Tetragonal BaZrO2Cl2 from first principles

BaZrO2Cl2 was built from CaZrO2Cl2 (P4mm; itself made from LaOI by substitution) by replacing Ca by Ba.

PBE+D3(BJ): plane-wave DFT (our DFT code), gave the structure
B3LYP: hybrid DFT (VASP), at the PBE+D3(BJ) geometry
SevenNet-0+D3(BJ): machine-learned potential, relaxed for itself

Computing times, on virtual CPUs of a shared Intel Xeon (Granite Rapids) server
Method | k-points | One run
PBE+D3(BJ) (our DFT code) | 7×7×3 | 7.3 s on 1 CPU
r2SCAN (VASP) | 7×7×3 | not given
B3LYP (VASP) | 4×4×2 | not given
SevenNet-0+D3(BJ) | n/a | under 1 s on 1 CPU
One run is the wall time to compute the 6-atom cell from scratch, at fixed geometry with those k-points, plus any analysis of its bands, orbitals and charges, which differs between methods.

A machine-learned potential finds that this structure, once disturbed, distorts and gains at least 114 meV per atom.

Property | PBE+D3(BJ) | B3LYP | SevenNet-0+D3(BJ)
Band gap (eV) | 1.89 | 3.63 | n/a
Formation energy (eV/atom) | −2.747 | n/a | −2.745
Volume per atom (Å³) | 18.79 | n/a | 18.76
Harmonic-mean electron mass (m_e) | 0.762 | n/a | n/a
Highest TO phonon at Γ (cm⁻¹) | 493 | n/a | 506

In PBE+D3(BJ) the gap is direct; the valence edge is mainly O p; the conduction edge is mainly Zr d.

At 0 K, PBE+D3(BJ) finds it unstable, with imaginary vibration at the zone centre (down to 91i cm⁻¹).

data_BaZrO2Cl2
_symmetry_space_group_name_H-M 'P4mm'
_symmetry_Int_Tables_number 99
_cell_length_a 3.809
_cell_length_b 3.809
_cell_length_c 7.771
_cell_angle_alpha 90
_cell_angle_beta 90
_cell_angle_gamma 90
loop_
_atom_site_label
_atom_site_fract_x
_atom_site_fract_y
_atom_site_fract_z
O1 0 0.5 0.9607
Cl1 0.5 0.5 0.6489
Cl2 0 0 0.3773
Ba1 0.5 0.5 0.1981
Zr1 0 0 0.8543

Zr has 4 Cl at 3.13 and 4 O at 2.08 Å.